Relaxed structures: GeSi3

Films of GeSi3 with (11-20) faces were cut to different thicknesses. Hydrogen caps every broken bond. The in-plane lattice was held at the bulk's, and all atoms relaxed.

GeSi3 (P3m1), relaxed in LDA (GPAW):
{"group": "P3m1", "cell": {"a": 3.843, "c": 6.351}, "sites": [["Ge", "1b", "1/3", "2/3", 0.0634], ["Si", "1b", "1/3", "2/3", 0.4412], ["Si", "1c", "2/3", "1/3", 0.5626], ["Si", "1c", "2/3", "1/3", 0.9328]]}

The (11-20) surface of GeSi3 (P3m1), 3.8 Å film, hydrogen-capped, relaxed in LDA (GPAW):
16
Lattice="6.351 0 0 0 6.6559 0 0 0 17.4536" pbc="T T F"
H 0.102 1.881 6.536
H 6.274 4.814 6.545
H 3.052 1.815 6.576
H 3.305 4.851 6.568
Si 3.56 1.097 7.799
Ge 5.941 1.104 7.784
Si 0.431 5.545 7.758
Si 2.77 5.56 7.785
Si 0.431 2.217 9.695
Si 2.77 2.232 9.668
Si 3.56 4.425 9.655
Ge 5.941 4.432 9.67
H 3.305 1.523 10.886
H 6.274 1.486 10.909
H 3.052 5.143 10.877
H 0.102 5.209 10.918

The (11-20) surface of GeSi3 (P3m1), 5.8 Å film, hydrogen-capped, relaxed in LDA (GPAW):
20
Lattice="6.351 0 0 0 6.6559 0 0 0 19.3749" pbc="T T F"
H 0.087 1.882 6.512
H 6.288 4.802 6.547
H 3.047 1.809 6.579
H 3.308 4.853 6.58
Si 3.557 1.101 7.808
Ge 5.941 1.107 7.77
Si 0.432 5.546 7.76
Si 2.774 5.557 7.802
Si 0.427 2.22 9.687
Si 2.771 2.231 9.687
Si 3.558 4.434 9.687
Ge 5.95 4.446 9.687
Si 3.557 1.101 11.567
Ge 5.941 1.107 11.605
Si 0.432 5.546 11.615
Si 2.774 5.557 11.572
H 3.047 1.809 12.796
H 6.288 4.802 12.828
H 3.308 4.853 12.794
H 0.087 1.882 12.862

The (11-20) surface of GeSi3 (P3m1), 7.7 Å film, hydrogen-capped, relaxed in LDA (GPAW):
24
Lattice="6.351 0 0 0 6.6559 0 0 0 21.2961" pbc="T T F"
H 0.079 1.888 6.508
H 6.295 4.8 6.534
H 3.04 1.81 6.592
H 3.317 4.853 6.588
Si 0.432 5.546 7.748
Si 3.557 1.099 7.817
Ge 5.941 1.104 7.764
Si 2.774 5.556 7.807
Si 0.426 2.217 9.686
Si 2.775 2.226 9.703
Si 3.553 4.435 9.698
Ge 5.95 4.443 9.679
Si 3.553 1.107 11.598
Ge 5.95 1.116 11.617
Si 0.426 5.544 11.611
Si 2.775 5.554 11.593
Si 0.432 2.218 13.548
Si 2.774 2.228 13.489
Si 3.557 4.427 13.479
Ge 5.941 4.432 13.532
H 3.317 1.525 14.708
H 3.04 5.138 14.704
H 6.295 1.472 14.762
H 0.079 5.216 14.788

The (11-20) surface of GeSi3 (P3m1), 9.6 Å film, hydrogen-capped, relaxed in LDA (GPAW):
28
Lattice="6.351 0 0 0 6.6559 0 0 0 23.2173" pbc="T T F"
H 0.074 1.885 6.496
H 6.3 4.799 6.529
H 3.033 1.808 6.598
H 3.322 4.853 6.599
Si 0.432 5.546 7.745
Si 3.557 1.099 7.822
Ge 5.941 1.105 7.755
Si 2.774 5.556 7.815
Si 0.426 2.218 9.675
Si 2.774 2.226 9.707
Si 3.553 4.435 9.706
Ge 5.949 4.443 9.674
Si 3.549 1.109 11.609
Ge 5.949 1.115 11.609
Si 0.425 5.544 11.609
Si 2.778 5.55 11.609
Si 0.426 2.218 13.542
Si 2.774 2.226 13.51
Si 3.553 4.435 13.511
Ge 5.949 4.443 13.544
Si 3.557 1.099 15.396
Si 2.774 5.556 15.402
Ge 5.941 1.105 15.462
Si 0.432 5.546 15.473
H 3.033 1.808 16.619
H 3.322 4.853 16.618
H 0.074 1.885 16.722
H 6.3 4.799 16.689
